Relaxed structures: MoBiF6

In MoBiF6, every Bi atom was replaced by P, As or Sb. Each began in the structure of MoBiF6, and the atoms and the lattice relaxed within its symmetry.

MoBiF6 (R-3), spin-polarized, relaxed in r2SCAN (VASP):
{"group": "R-3", "cell": {"a": 5.318, "c": 15.596}, "sites": [["Bi", "3a", 0, 0, 0], ["F", "18f", 0.0037, 0.3101, 0.5798], ["Mo", "3b", 0, 0, 0.5]]}

MoBiF6 (R-3), spin-polarized, relaxed in PBEsol (GPAW):
{"group": "R-3", "cell": {"a": 5.506, "c": 15.233}, "sites": [["Bi", "3a", 0, 0, 0], ["F", "18f", 0.0228, 0.3826, 0.2462], ["Mo", "3b", 0, 0, 0.5]]}

MoPF6 (R-3), spin-polarized, unstable to distortion according to a learned potential, relaxed in PBEsol (GPAW):
{"group": "R-3", "cell": {"a": 5.182, "c": 13.983}, "sites": [["F", "18f", 0.0072, 0.3761, 0.7481], ["Mo", "3b", 0, 0, 0.5], ["P", "3a", 0, 0, 0]]}

MoAsF6 (R-3), spin-polarized, relaxed in r2SCAN (VASP):
{"group": "R-3", "cell": {"a": 5.166, "c": 14.508}, "sites": [["As", "3a", 0, 0, 0], ["F", "18f", 0.0006, 0.358, 0.7496], ["Mo", "3b", 0, 0, 0.5]]}

MoAsF6 (R-3), spin-polarized, relaxed in PBEsol (GPAW):
{"group": "R-3", "cell": {"a": 5.262, "c": 14.332}, "sites": [["As", "3a", 0, 0, 0], ["F", "18f", 0.0021, 0.6304, 0.2501], ["Mo", "3b", 0, 0, 0.5]]}

MoSbF6 (R-3), held on the lattice of MoBiF6, spin-polarized, relaxed in r2SCAN (VASP):
{"group": "R-3", "cell": {"a": 5.318, "c": 15.598}, "sites": [["F", "18f", 0.0124, 0.3733, 0.2473], ["Mo", "3b", 0, 0, 0.5], ["Sb", "3a", 0, 0, 0]]}

MoSbF6 (R-3), held on the lattice of MoBiF6, spin-polarized, relaxed in PBEsol (GPAW):
{"group": "R-3", "cell": {"a": 5.507, "c": 15.233}, "sites": [["F", "18f", 0.014, 0.6169, 0.2471], ["Mo", "3b", 0, 0, 0.5], ["Sb", "3a", 0, 0, 0]]}
